Relaxed structures: InGa6P7

One point defect at a time was put into InGa6P7: P vacancy (site 3 of 4); Ga vacancy (site 2 of 3); In interstitial. The perfect cell has 28 atoms. Its lattice was held, and the atoms relaxed.

InGa6P7 (P1), relaxed in r2SCAN:
28
Lattice="6.1619 -2.7583 -0.0018 4.927 2.7583 8.6321 -6.1619 -8.2749 0.0018" pbc="T T T"
In 0.001 -7.097 0
In 0.001 -1.58 0
P -1.941 -8.571 0.663
P -1.941 -3.054 0.663
Ga -3.689 -7.101 1.253
Ga 2.473 -4.343 1.251
P 0.631 -5.635 1.959
P 0.631 -0.118 1.959
Ga -1.251 -4.331 2.525
Ga 4.911 -1.573 2.524
P -3.09 -5.715 3.082
P 3.072 -2.957 3.08
Ga 1.249 -7.085 3.719
Ga 1.249 -1.568 3.719
P -0.618 -2.912 4.317
P 5.544 -0.154 4.315
Ga -2.483 -7.085 4.915
Ga 3.679 -4.327 4.914
P 1.854 -5.715 5.552
P 1.854 -0.198 5.552
Ga 0.017 -4.332 6.108
Ga 6.179 -1.574 6.106
P -1.867 -5.635 6.675
P 4.295 -2.877 6.673
Ga 2.455 -7.101 7.381
Ga 2.455 -1.584 7.381
P 0.705 -3.055 7.97
P 6.867 -0.297 7.968

InGa6P7 (P1), relaxed in PBEsol:
28
Lattice="6.1448 -2.7505 -0.0017 4.9134 2.7505 8.6077 -6.1448 -8.2516 0.0017" pbc="T T T"
In 0.001 -7.077 0
In 0.001 -1.576 0
P -1.934 -8.546 0.662
P -1.934 -3.045 0.662
Ga -3.678 -7.08 1.248
Ga 2.467 -4.329 1.246
P 0.63 -5.62 1.953
P 0.63 -0.118 1.953
Ga -1.247 -4.319 2.52
Ga 4.898 -1.569 2.518
P -3.081 -5.7 3.073
P 3.064 -2.949 3.072
Ga 1.247 -7.066 3.707
Ga 1.247 -1.565 3.707
P -0.616 -2.902 4.305
P 5.529 -0.151 4.303
Ga -2.477 -7.066 4.903
Ga 3.668 -4.316 4.901
P 1.849 -5.7 5.537
P 1.849 -0.199 5.537
Ga 0.016 -4.32 6.089
Ga 6.161 -1.57 6.087
P -1.862 -5.62 6.657
P 4.282 -2.869 6.655
Ga 2.447 -7.08 7.362
Ga 2.447 -1.579 7.362
P 0.702 -3.046 7.947
P 6.846 -0.295 7.945

InGa6P7 (P1), relaxed in r2SCAN+D4:
28
Lattice="6.1382 -2.7478 -0.0018 4.908 2.7478 8.5992 -6.1382 -8.2434 0.0018" pbc="T T T"
In 0.001 -7.07 0
In 0.001 -1.574 0
P -1.933 -8.539 0.662
P -1.933 -3.043 0.662
Ga -3.675 -7.073 1.247
Ga 2.464 -4.325 1.246
P 0.629 -5.613 1.953
P 0.629 -0.117 1.953
Ga -1.246 -4.315 2.518
Ga 4.892 -1.567 2.516
P -3.078 -5.694 3.07
P 3.061 -2.946 3.069
Ga 1.245 -7.059 3.704
Ga 1.245 -1.563 3.704
P -0.615 -2.899 4.3
P 5.523 -0.151 4.299
Ga -2.474 -7.059 4.897
Ga 3.664 -4.311 4.895
P 1.847 -5.694 5.531
P 1.847 -0.198 5.531
Ga 0.016 -4.316 6.083
Ga 6.155 -1.568 6.081
P -1.86 -5.613 6.649
P 4.278 -2.865 6.647
Ga 2.445 -7.073 7.354
Ga 2.445 -1.578 7.354
P 0.703 -3.044 7.939
P 6.841 -0.296 7.937

A neutral P vacancy (site 3 of 4) in InGa6P7 (P1), 28-atom cell, spin-polarized, relaxed in r2SCAN:
27
Lattice="6.1619 -2.7583 -0.0018 4.927 2.7583 8.6321 -6.1619 -8.2749 0.0018" pbc="T T T"
In 0.003 -7.028 0.031
P -1.906 -8.572 0.669
P -1.95 -3.182 0.797
Ga -3.8 -7.295 0.987
Ga 2.488 -4.38 1.284
P 0.59 -0.127 1.967
P 0.69 -5.703 2.05
Ga 4.894 -1.538 2.579
Ga -1.341 -4.601 2.749
P 3.077 -2.96 3.101
Ga 1.35 -7.218 3.772
Ga 1.264 -1.564 3.755
P -0.616 -2.924 4.338
P 5.496 -0.064 4.313
Ga -2.503 -6.69 4.565
Ga 3.688 -4.332 4.943
P 1.914 -0.05 5.462
P 1.863 -5.721 5.574
Ga 0.014 -4.331 6.131
Ga 6.168 -1.53 6.08
P -1.867 -5.653 6.652
P 4.3 -2.845 6.677
Ga 2.495 -1.476 7.345
Ga 2.471 -7.116 7.378
P 0.716 -2.972 7.951
P 6.883 -0.315 7.995
In 4.874 1.09 8.631

A neutral P vacancy (site 3 of 4) in InGa6P7 (P1), 28-atom cell, spin-polarized, relaxed in PBEsol:
27
Lattice="6.1448 -2.7505 -0.0017 4.9134 2.7505 8.6077 -6.1448 -8.2516 0.0017" pbc="T T T"
In 0.01 -6.999 0.032
In -0.068 -1.67 0.017
P -1.893 -8.542 0.664
P -1.98 -3.171 0.81
Ga -3.773 -7.242 1.025
Ga 2.445 -4.352 1.278
P 0.622 -5.643 2.047
P 0.589 -0.132 1.965
Ga 4.886 -1.535 2.568
Ga -1.448 -4.595 2.762
P 3.067 -2.951 3.092
Ga 1.433 -7.173 3.68
Ga 1.25 -1.575 3.741
P -0.638 -2.928 4.327
P 5.57 -0.069 4.275
Ga -2.431 -6.758 4.583
Ga 3.673 -4.312 4.938
P 1.928 -0.061 5.441
P 1.856 -5.707 5.542
Ga 0.008 -4.331 6.116
Ga 6.174 -1.525 6.056
P -1.87 -5.652 6.644
P 4.301 -2.827 6.656
Ga 2.494 -1.471 7.329
Ga 2.455 -7.086 7.353
P 0.716 -2.961 7.925
P 6.853 -0.303 7.967

A neutral P vacancy (site 3 of 4) in InGa6P7 (P1), 28-atom cell, spin-polarized, relaxed in r2SCAN+D4:
27
Lattice="6.1382 -2.7478 -0.0018 4.908 2.7478 8.5992 -6.1382 -8.2434 0.0018" pbc="T T T"
In 0.003 -6.998 0.036
P -1.901 -8.531 0.683
P -1.915 -3.183 0.785
Ga -3.792 -7.259 0.96
Ga 2.496 -4.383 1.284
P 0.582 -0.107 1.958
P 0.749 -5.747 2.072
Ga 4.866 -1.518 2.594
Ga -1.258 -4.598 2.711
P 3.063 -2.953 3.089
Ga 1.261 -1.549 3.734
Ga 1.38 -7.295 3.81
P -0.61 -2.915 4.306
P 5.419 -0.026 4.316
Ga -2.587 -6.567 4.522
Ga 3.667 -4.328 4.923
P 1.895 -0.03 5.433
P 1.852 -5.714 5.556
Ga 0.013 -4.32 6.095
Ga 6.12 -1.511 6.051
P -1.869 -5.622 6.625
P 4.277 -2.842 6.651
Ga 2.488 -1.46 7.301
Ga 2.46 -7.081 7.369
P 0.711 -2.952 7.898
P 6.861 -0.325 7.972
In 4.866 1.092 8.592

A neutral Ga vacancy (site 2 of 3) in InGa6P7 (P1), 28-atom cell, spin-polarized, relaxed in r2SCAN:
27
Lattice="6.1619 -2.7583 -0.0018 4.927 2.7583 8.6321 -6.1619 -8.2749 0.0018" pbc="T T T"
In -0.09 -7.237 0.069
In 0.018 -1.509 0.06
P -1.924 -3.045 0.643
P -1.983 -8.78 0.848
Ga 2.482 -4.333 1.218
Ga -3.714 -7.188 1.267
P 0.634 -5.654 1.935
P 6.658 -2.735 2.001
Ga -1.238 -4.331 2.509
P 3.091 -2.861 2.964
P -3.07 -5.731 3.056
Ga 1.238 -1.499 3.627
Ga 1.29 -7.085 3.705
P -0.596 -2.892 4.283
P 5.604 -0.114 4.403
Ga 3.711 -4.25 4.829
Ga -2.484 -7.089 4.904
P 1.881 -5.676 5.524
P 1.865 -0.221 5.539
Ga 0.02 -4.317 6.091
Ga 6.182 -1.624 6.128
P -1.86 -5.629 6.669
P 4.293 -2.936 6.707
Ga 2.469 -7.065 7.408
Ga 2.458 -1.6 7.381
P 6.849 -0.271 7.945
P 0.711 -3.085 7.986

A neutral Ga vacancy (site 2 of 3) in InGa6P7 (P1), 28-atom cell, spin-polarized, relaxed in PBEsol (doubtful):
27
Lattice="6.1448 -2.7505 -0.0017 4.9134 2.7505 8.6077 -6.1448 -8.2516 0.0017" pbc="T T T"
In -0.081 -7.231 0.12
In 0.027 -1.502 0.061
P -1.923 -3.023 0.646
P -1.985 -8.852 0.981
Ga 2.479 -4.286 1.221
Ga -3.71 -7.192 1.305
P 0.641 -5.626 1.973
P 6.57 -2.694 2.012
Ga -1.253 -4.319 2.509
P 3.217 -2.688 2.847
P -3.077 -5.718 3.078
Ga 1.26 -1.485 3.595
Ga 1.22 -7.121 3.742
P 5.503 -0.257 4.205
P -0.575 -2.867 4.261
Ga 3.723 -4.186 4.773
Ga 3.713 1.138 4.885
P 1.898 -5.641 5.502
P 1.852 -0.212 5.525
Ga 0.026 -4.302 6.073
Ga 6.138 -1.589 6.053
P -1.848 -5.615 6.647
P 4.275 -2.938 6.707
Ga 2.478 -7.045 7.404
Ga 2.44 -1.591 7.365
P 6.829 -0.263 7.901
P 0.707 -3.097 7.993

A neutral Ga vacancy (site 2 of 3) in InGa6P7 (P1), 28-atom cell, spin-polarized, relaxed in r2SCAN+D4:
27
Lattice="6.1382 -2.7478 -0.0018 4.908 2.7478 8.5992 -6.1382 -8.2434 0.0018" pbc="T T T"
In -0.088 -7.208 0.075
In 0.019 -1.499 0.068
P -1.916 -3.033 0.643
P -1.984 -8.743 0.844
Ga 2.477 -4.309 1.216
Ga -3.713 -7.16 1.273
P 0.637 -5.629 1.933
P 6.611 -2.714 2.011
Ga -1.232 -4.315 2.502
P 3.108 -2.823 2.937
P -3.058 -5.71 3.05
Ga 1.241 -1.496 3.61
Ga 1.28 -7.064 3.698
P -0.591 -2.879 4.268
P 5.574 -0.137 4.357
Ga 3.695 -4.228 4.8
Ga -2.47 -7.074 4.883
P 1.879 -5.65 5.504
P 1.858 -0.224 5.521
Ga 0.02 -4.301 6.068
Ga 6.154 -1.619 6.095
P -1.85 -5.613 6.642
P 4.274 -2.929 6.681
Ga 2.459 -7.043 7.375
Ga 2.449 -1.596 7.357
P 6.819 -0.27 7.909
P 0.708 -3.076 7.96

A neutral In interstitial in InGa6P7 (P1), 28-atom cell, relaxed in r2SCAN:
29
Lattice="6.1619 -2.7583 -0.0018 4.927 2.7583 8.6321 -6.1619 -8.2749 0.0018" pbc="T T T"
In 0.135 -7.051 0.021
In 0.023 -1.639 0.195
P -1.908 -3.115 0.739
P -1.798 -8.403 0.857
Ga -3.631 -7.042 1.309
Ga 2.537 -4.431 1.389
P 0.669 -5.642 2.01
P 0.737 -0.094 2.01
Ga 4.982 -1.619 2.512
Ga -1.185 -4.34 2.598
P -3.016 -5.705 3.136
P 3.15 -2.928 3.065
Ga 1.326 -7.105 3.673
Ga 1.34 -1.569 3.736
P -0.54 -2.862 4.307
P 5.608 -0.245 4.31
Ga 3.824 -4.221 4.869
Ga 3.684 1.147 4.911
P 1.986 -5.587 5.431
P 1.931 -0.254 5.593
Ga 0.121 -4.217 6.101
Ga 0.153 -7.137 6.217
Ga 6.25 -1.69 6.156
P -1.705 -5.699 6.7
P 4.351 -2.892 6.707
Ga 2.536 -1.589 7.431
In 2.605 -6.99 7.515
P 0.796 -3.049 8.009
P 6.896 -0.431 8.101

A neutral In interstitial in InGa6P7 (P1), 28-atom cell, relaxed in PBEsol:
29
Lattice="6.1448 -2.7505 -0.0017 4.9134 2.7505 8.6077 -6.1448 -8.2516 0.0017" pbc="T T T"
In 0.146 -7.027 0.015
In 0.022 -1.635 0.187
P -1.902 -3.108 0.738
P -1.782 -8.366 0.863
Ga -3.62 -7.018 1.305
Ga 2.532 -4.42 1.389
P 0.665 -5.626 2.003
P 0.742 -0.101 1.998
Ga 4.972 -1.626 2.496
Ga -1.183 -4.328 2.594
P -3.008 -5.691 3.13
P 3.141 -2.919 3.056
Ga 1.317 -7.091 3.663
Ga 1.338 -1.566 3.726
P -0.537 -2.854 4.294
P 5.586 -0.251 4.289
Ga 3.818 -4.206 4.857
Ga 3.677 1.14 4.902
P 1.982 -5.571 5.412
P 1.924 -0.255 5.577
Ga 0.115 -4.215 6.082
Ga 6.233 -1.679 6.135
Ga 0.15 -7.116 6.197
P -1.716 -5.677 6.687
P 4.338 -2.88 6.691
Ga 2.527 -1.583 7.412
In 2.59 -6.954 7.505
P 0.795 -3.046 7.983
P 6.879 -0.427 8.08

A neutral In interstitial in InGa6P7 (P1), 28-atom cell, relaxed in r2SCAN+D4:
29
Lattice="6.1382 -2.7478 -0.0018 4.908 2.7478 8.5992 -6.1382 -8.2434 0.0018" pbc="T T T"
In 0.136 -7.023 0.018
In 0.023 -1.634 0.195
P -1.903 -3.104 0.738
P -1.791 -8.367 0.856
Ga -3.617 -7.012 1.304
Ga 2.526 -4.417 1.386
P 0.664 -5.622 2.004
P 0.735 -0.092 2.003
Ga 4.962 -1.616 2.499
Ga -1.18 -4.323 2.59
P -3.005 -5.681 3.127
P 3.137 -2.916 3.051
Ga 1.319 -7.08 3.66
Ga 1.336 -1.562 3.723
P -0.538 -2.849 4.292
P 5.587 -0.248 4.291
Ga 3.809 -4.202 4.849
Ga 3.672 1.141 4.891
P 1.98 -5.564 5.407
P 1.925 -0.252 5.573
Ga 0.119 -4.203 6.075
Ga 6.228 -1.684 6.131
Ga 0.153 -7.113 6.194
P -1.7 -5.676 6.675
P 4.334 -2.879 6.681
Ga 2.526 -1.583 7.403
In 2.594 -6.959 7.488
P 0.792 -3.039 7.978
P 6.872 -0.433 8.071
